Relaxed structures: Y6PdCu5

Films of Y6PdCu5 with (010) faces were cut to different thicknesses. Each has the bulk's composition, and bare surfaces. Indices refer to the conventional cell of the ordered crystal (Cmmm). On the cubic axes of the simpler crystal in which Cu and Pd aren't told apart, (010) is of the type {110}. The in-plane lattice was held at the bulk's, and all atoms relaxed.

Y6PdCu5 (Cmmm), relaxed in PBEsol:
{"group": "Cmmm", "cell": {"a": 4.845, "b": 14.551, "c": 6.886}, "sites": [["Cu", "2c", 0, 0.5, 0.5], ["Cu", "4i", 0, 0.169, 0], ["Cu", "4j", 0, 0.1646, 0.5], ["Pd", "2b", 0, 0.5, 0], ["Y", "4k", 0, 0, 0.2506], ["Y", "8n", 0, 0.3328, 0.2509]]}

The (010) surface of Y6PdCu5 (Cmmm), 7.3 Å film, relaxed in r2SCAN:
12
Lattice="6.9587 0 0 0 4.8989 0 0 0 17.9194" pbc="T T F"
Y 1.748 0 6.499
Y 5.211 0 6.499
Cu 0 2.449 6.711
Cu 3.479 2.449 6.753
Pd 0 0 8.96
Cu 3.479 0 8.96
Y 1.747 2.449 8.96
Y 5.212 2.449 8.96
Cu 0 2.449 11.208
Cu 3.479 2.449 11.166
Y 1.748 0 11.42
Y 5.211 0 11.42

The (010) surface of Y6PdCu5 (Cmmm), 7.3 Å film, relaxed in PBEsol:
12
Lattice="6.886 0 0 0 4.8447 0 0 0 17.9194" pbc="T T F"
Y 1.727 0 6.517
Y 5.159 0 6.517
Cu 0 2.422 6.735
Cu 3.443 2.422 6.778
Pd 0 0 8.96
Cu 3.443 0 8.96
Y 1.728 2.422 8.96
Y 5.158 2.422 8.96
Cu 3.443 2.422 11.141
Cu 0 2.422 11.185
Y 1.727 0 11.402
Y 5.159 0 11.402

The (010) surface of Y6PdCu5 (Cmmm), 14.6 Å film, relaxed in r2SCAN:
24
Lattice="6.9587 0 0 0 4.8989 0 0 0 25.195" pbc="T T F"
Y 1.742 0 6.391
Y 5.217 0 6.391
Cu 0 2.449 6.716
Cu 3.479 2.449 6.765
Pd 0 0 8.692
Cu 3.479 0 8.656
Y 1.743 2.449 8.968
Y 5.216 2.449 8.968
Y 1.745 0 11.346
Y 5.213 0 11.346
Cu 0 2.449 11.54
Cu 3.479 2.449 11.502
Cu 0 0 13.655
Cu 3.479 0 13.693
Y 1.745 2.449 13.849
Y 5.213 2.449 13.849
Y 1.743 0 16.227
Y 5.216 0 16.227
Pd 0 2.449 16.503
Cu 3.479 2.449 16.539
Cu 3.479 0 18.43
Cu 0 0 18.479
Y 1.742 2.449 18.804
Y 5.217 2.449 18.804

The (010) surface of Y6PdCu5 (Cmmm), 14.6 Å film, relaxed in PBEsol:
24
Lattice="6.886 0 0 0 4.8447 0 0 0 25.195" pbc="T T F"
Y 1.723 0 6.442
Y 5.163 0 6.442
Cu 0 2.422 6.784
Cu 3.443 2.422 6.834
Pd 0 0 8.714
Cu 3.443 0 8.688
Y 1.723 2.422 9.011
Y 5.163 2.422 9.011
Y 1.726 0 11.352
Y 5.16 0 11.352
Cu 3.443 2.422 11.521
Cu 0 2.422 11.562
Cu 0 0 13.633
Cu 3.443 0 13.674
Y 1.726 2.422 13.843
Y 5.16 2.422 13.843
Y 1.723 0 16.184
Y 5.163 0 16.184
Pd 0 2.422 16.481
Cu 3.443 2.422 16.507
Cu 0 0 18.411
Cu 3.443 0 18.361
Y 1.723 2.422 18.753
Y 5.163 2.422 18.753

The (010) surface of Y6PdCu5 (Cmmm), 21.8 Å film, relaxed in r2SCAN:
36
Lattice="6.9587 0 0 0 4.8989 0 0 0 32.4706" pbc="T T F"
Y 1.744 0 6.348
Y 5.214 0 6.348
Cu 0 2.449 6.666
Cu 3.479 2.449 6.713
Cu 3.479 0 8.63
Pd 0 0 8.656
Y 1.743 2.449 8.918
Y 5.216 2.449 8.918
Y 1.745 0 11.313
Y 5.214 0 11.313
Cu 3.479 2.449 11.401
Cu 0 2.449 11.453
Cu 0 0 13.691
Cu 3.479 0 13.751
Y 1.749 2.449 13.783
Y 5.21 2.449 13.783
Y 1.749 0 16.235
Y 5.21 0 16.235
Pd 0 2.449 16.235
Cu 3.479 2.449 16.235
Cu 3.479 0 18.719
Y 1.749 2.449 18.688
Y 5.21 2.449 18.688
Cu 0 0 18.78
Cu 0 2.449 21.017
Cu 3.479 2.449 21.07
Y 1.745 0 21.157
Y 5.214 0 21.157
Y 1.743 2.449 23.552
Y 5.216 2.449 23.552
Pd 0 0 23.814
Cu 3.479 0 23.841
Cu 0 2.449 25.804
Cu 3.479 2.449 25.758
Y 1.744 0 26.122
Y 5.214 0 26.122

The (010) surface of Y6PdCu5 (Cmmm), 21.8 Å film, relaxed in PBEsol:
36
Lattice="6.886 0 0 0 4.8447 0 0 0 32.4706" pbc="T T F"
Y 1.725 0 6.447
Y 5.161 0 6.447
Cu 0 2.422 6.777
Cu 3.443 2.422 6.823
Pd 0 0 8.729
Cu 3.443 0 8.71
Y 1.724 2.422 9.003
Y 5.162 2.422 9.003
Y 1.725 0 11.365
Y 5.161 0 11.365
Cu 0 2.422 11.51
Cu 3.443 2.422 11.458
Cu 0 0 13.72
Cu 3.443 0 13.774
Y 1.731 2.422 13.813
Y 5.155 2.422 13.813
Y 1.73 0 16.235
Y 5.156 0 16.235
Pd 0 2.422 16.235
Cu 3.443 2.422 16.235
Cu 3.443 0 18.697
Y 1.731 2.422 18.657
Y 5.155 2.422 18.657
Cu 0 0 18.75
Cu 0 2.422 20.96
Cu 3.443 2.422 21.013
Y 1.725 0 21.106
Y 5.161 0 21.106
Y 1.724 2.422 23.467
Y 5.162 2.422 23.467
Pd 0 0 23.742
Cu 3.443 0 23.76
Cu 3.443 2.422 25.647
Cu 0 2.422 25.693
Y 1.725 0 26.023
Y 5.161 0 26.023
